Relaxed structures: Ca3Cu3Zn8

One point defect at a time was put into Ca3Cu3Zn8: Cu vacancy (4-fold site); Zn vacancy (5-fold site). The perfect cell has 28 atoms. Its lattice was held, and the atoms relaxed.

A neutral Cu vacancy (4-fold site) in Ca3Cu3Zn8 (C2/m), 28-atom cell, relaxed in r2SCAN:
{"group": "C2/m", "cell": {"a": 13.244, "b": 9.12, "c": 8.541, "beta": 108.75}, "sites": [["Ca", "2a", 0, 0, 0], ["Ca", "2c", 0, 0, 0.5], ["Ca", "4i", 0.1763, 0.5, 0.3375], ["Ca", "4i", 0.1799, 0.5, 0.841], ["Cu", "2b", 0, 0.5, 0], ["Cu", "8j", 0.0018, 0.264, 0.245], ["Zn", "8j", 0.1054, 0.286, 0.5527], ["Zn", "8j", 0.1164, 0.2806, 0.0581], ["Zn", "8j", 0.1785, 0.1494, 0.8363], ["Zn", "8j", 0.1862, 0.1531, 0.3454]]}

A neutral Cu vacancy (4-fold site) in Ca3Cu3Zn8 (C2/m), 28-atom cell, relaxed in PBEsol:
{"group": "C2/m", "cell": {"a": 13.159, "b": 9.014, "c": 8.494, "beta": 108.77}, "sites": [["Ca", "2a", 0, 0, 0], ["Ca", "2c", 0, 0, 0.5], ["Ca", "4i", 0.1774, 0.5, 0.3369], ["Ca", "4i", 0.1821, 0.5, 0.8432], ["Cu", "2b", 0, 0.5, 0], ["Cu", "8j", 0.0018, 0.268, 0.2435], ["Zn", "8j", 0.1049, 0.2901, 0.5524], ["Zn", "8j", 0.1186, 0.2805, 0.0591], ["Zn", "8j", 0.1772, 0.1482, 0.834], ["Zn", "8j", 0.1858, 0.1519, 0.3465]]}

A neutral Zn vacancy (5-fold site) in Ca3Cu3Zn8 (C2/m), 28-atom cell, relaxed in r2SCAN:
27
Lattice="2.1321 4.5598 -6.2692 2.1321 -4.5598 -6.2692 -8.5413 0 -0.0044" pbc="T T T"
Zn -2.157 1.321 -10.459
Zn 2.113 -1.358 -10.388
Zn -2.126 -1.341 -10.42
Zn 2.144 1.346 -10.438
Ca -4.277 0.011 -8.695
Ca -0.007 0.117 -8.7
Zn -2.161 -1.943 -7.767
Zn 2.132 1.957 -7.752
Zn 2.151 -1.937 -7.714
Zn -2.15 1.933 -7.729
Cu -4.277 -1.827 -6.282
Cu 0.002 -1.806 -6.287
Cu -2.1 -0.02 -6.256
Ca -2.048 4.519 -6.302
Cu 2.086 0.025 -6.249
Cu -4.295 1.825 -6.23
Cu 0.011 1.799 -6.24
Ca 2.084 4.532 -6.25
Zn -2.144 -2.053 -4.915
Zn -6.407 -1.951 -4.817
Zn -2.14 1.936 -4.807
Zn -6.411 1.925 -4.728
Ca -4.2 -0.06 -3.819
Ca -0.079 -0.074 -3.791
Zn -2.131 1.596 -2.247
Zn -6.402 -1.321 -2.085
Zn -6.411 1.31 -2.098

A neutral Zn vacancy (5-fold site) in Ca3Cu3Zn8 (C2/m), 28-atom cell, relaxed in PBEsol:
27
Lattice="2.1205 4.5068 -6.2284 2.1205 -4.5068 -6.2284 -8.4937 0 -0.004" pbc="T T T"
Zn -2.121 -1.32 -10.376
Zn -2.14 1.299 -10.417
Zn 2.129 1.322 -10.384
Zn 2.109 -1.333 -10.34
Ca -4.25 0.02 -8.665
Ca -0.007 0.087 -8.668
Zn -2.152 -1.914 -7.727
Zn 2.143 -1.91 -7.686
Zn -2.111 1.918 -7.724
Zn 2.097 1.933 -7.73
Ca -2.042 4.465 -6.256
Cu -4.256 -1.724 -6.238
Cu 0.005 -1.726 -6.237
Cu -2.1 -0.003 -6.222
Cu 2.089 0.025 -6.214
Cu -4.264 1.731 -6.192
Cu 0.005 1.725 -6.199
Ca 2.067 4.48 -6.21
Zn -2.132 -2.013 -4.858
Zn -6.37 -1.917 -4.756
Zn -6.373 1.894 -4.678
Zn -2.128 1.916 -4.745
Ca -4.176 -0.058 -3.762
Ca -0.078 -0.066 -3.748
Zn -2.12 1.527 -2.182
Zn -6.37 -1.306 -2.052
Zn -6.375 1.29 -2.06
